Computed properties of HfTi2SnO8 (Imm2)

HfTi2SnO8 was derived from HfTi3O8 (Immm; itself made from TiO2 by substitution) by replacing 33.3% of the Ti by Sn in an ordered pattern.

How was it computed?
Structure relaxed by r2SCAN in the program VASP. Also run on that structure: G0W0@PBE (VASP). Relaxed separately: PBE (Quantum ESPRESSO).

Computing times, on virtual CPUs of a shared server
Method | k-points | One run
r2SCAN (VASP) | 5×5×5 | not given
r2SCAN (GPAW) | 5×5×5 | 10 min on 8 CPUs
PBE (Quantum ESPRESSO) | 5×5×5 | not given
rSCAN (GPAW) | 5×5×5 | 11 min on 8 CPUs
HSE06 (VASP) | 3×3×3 | not given
G0W0@PBE (VASP) | 3×3×3 | not given
One run is the wall time to compute the 12-atom cell from scratch, at fixed geometry with those k-points, plus any analysis of its bands, orbitals and charges, which differs between methods.

The G0W0@PBE gap is rough, as its k-mesh is coarse.

Where are the atoms?
The crystal is orthorhombic (Imm2). Its primitive cell in extended XYZ format, in Å:
12
Lattice="-3.3152 3.0867 3.3377 -3.3152 -3.0867 -3.3377 3.3152 -3.0867 3.3377" pbc="T T T"
O -3.315 0.075 1.289
O -2.036 1.612 3.338
O -1.279 -1.475 0
O 0 -3.012 2.049
O 0 -0.065 4.649
O -2.013 -1.623 3.338
O -1.302 -4.709 0
O 0 -0.065 2.027
Sn -3.315 -1.536 0
Ti 0 -1.546 3.338
Ti 0 -6.168 0
Hf 0 -3.096 0

What does the calculation predict?
Property | Method and value
Band gap (eV) | r2SCAN gives 2.34, G0W0@PBE gives 3.34, PBE gives 1.83
Formation energy (eV/atom) | r2SCAN gives −3.097, PBE gives −2.734
Volume per atom (Å³) | r2SCAN gives 11.39, PBE gives 11.67
Harmonic-mean electron mass (m_e) | r2SCAN gives 0.915, PBE gives 0.772

In r2SCAN the gap is direct; the valence edge is mainly O p; the conduction edge is mainly Ti d.

What is known of its stability?
At 0 K, the machine-learned potential MACE-MPA-0+D3(BJ) finds no imaginary vibration at the zone centre. Its r2SCAN energy of mixing from HfTi3O8 and HfSn3O8 in the Immm structure is +16 meV/atom.